Orthorhombic Ge4SSe2Te from first principles

This crystal was modelled from Pb4SSe2Te (Pmmm; itself made from Pb2SSe by substitution) by replacing Pb by Ge.

The geometry is from PBEsol (VASP, 500 eV cutoff) under symmetry constraints. Values from the machine-learned potential PET-OMat-S follow a separate relaxation.

Computing times, on virtual CPUs of a shared Intel Xeon server
Method | k-points | One run
PBEsol (VASP) | 7×5×4 | 2.8 min on 1 CPU
PET-OMat-S | n/a | under 1 s on 1 CPU
One run is the wall time to compute the 8-atom cell from scratch, at fixed geometry with those k-points, plus any analysis of its bands, orbitals and charges, which differs between methods.

A machine-learned potential finds that this structure, once disturbed, distorts and gains at least 30 meV per atom. The formation energy's elemental references include the S8 molecule.

The crystal is orthorhombic (Pmmm). Its primitive cell in extended XYZ format, in Å:
8
Lattice="3.9528 0 0 0 5.6316 0 0 0 7.8929" pbc="T T T"
S 0 2.816 3.946
Se 1.976 0 1.987
Se 1.976 0 5.906
Te 0 2.816 0
Ge 0 0 0
Ge 1.976 2.816 2.146
Ge 0 0 3.946
Ge 1.976 2.816 5.747

Property | Method and value
Formation energy (eV/atom) | PBEsol gives −0.181, PET-OMat-S gives −0.147
Volume per atom (Å³) | PBEsol gives 21.96, PET-OMat-S gives 23.19
Bulk modulus (GPa) | PBEsol gives 64
Shear modulus (GPa) | PBEsol gives 47
Debye temperature from elasticity (K) | PBEsol gives 335
Highest TO phonon at Γ (cm⁻¹) | PBEsol gives 182, PET-OMat-S gives 168

It has no band gap in PBEsol.

The polar vibrations of monochalcogenides of Ge, Sn or Pb are sensitive to the pseudopotential, the basis and, with a narrow gap or none, the k-mesh. Under one functional, two programs can differ on them by tens of cm⁻¹, and even on whether the cell is stable, so a difference between methods needn't come from the functional. At 0 K, PBEsol finds it unstable, with imaginary vibration at the zone centre (down to 119i cm⁻¹).